Relaxed structures: In5AsSb4

In In5AsSb4, every In atom was replaced by Al or Ga. Each began in the structure of In5AsSb4, and the atoms and the lattice relaxed within its symmetry.

In5AsSb4 (P4/mmm), unstable to distortion according to a learned potential, relaxed in PBE (CP2K):
{"group": "P4/mmm", "cell": {"a": 4.014, "c": 17.014}, "sites": [["As", "1c", 0.5, 0.5, 0], ["In", "1b", 0, 0, 0.5], ["In", "2g", 0, 0, 0.0901], ["In", "2g", 0, 0, 0.2928], ["Sb", "2h", 0.5, 0.5, 0.1839], ["Sb", "2h", 0.5, 0.5, 0.4052]]}

Al5AsSb4 (P4/mmm), unstable to distortion according to a learned potential, relaxed in PBE (CP2K):
{"group": "P4/mmm", "cell": {"a": 3.448, "c": 18.418}, "sites": [["Al", "1b", 0, 0, 0.5], ["Al", "2g", 0, 0, 0.0782], ["Al", "2g", 0, 0, 0.2935], ["As", "1c", 0.5, 0.5, 0], ["Sb", "2h", 0.5, 0.5, 0.1905], ["Sb", "2h", 0.5, 0.5, 0.3962]]}

Ga5AsSb4 (P4/mmm), unstable to distortion according to a learned potential, relaxed in PBE (CP2K):
{"group": "P4/mmm", "cell": {"a": 3.773, "c": 16.314}, "sites": [["As", "1c", 0.5, 0.5, 0], ["Ga", "1b", 0, 0, 0.5], ["Ga", "2g", 0, 0, 0.0845], ["Ga", "2g", 0, 0, 0.2901], ["Sb", "2h", 0.5, 0.5, 0.1903], ["Sb", "2h", 0.5, 0.5, 0.3987]]}

Ga5AsSb4 (P4/mmm), held on the lattice of In5AsSb4, relaxed in LDA (our DFT code):
{"group": "P4/mmm", "cell": {"a": 3.835, "c": 16.621}, "sites": [["As", "1c", 0.5, 0.5, 0], ["Ga", "1b", 0, 0, 0.5], ["Ga", "2g", 0, 0, 0.0814], ["Ga", "2g", 0, 0, 0.2699], ["Sb", "2h", 0.5, 0.5, 0.1835], ["Sb", "2h", 0.5, 0.5, 0.4091]]}
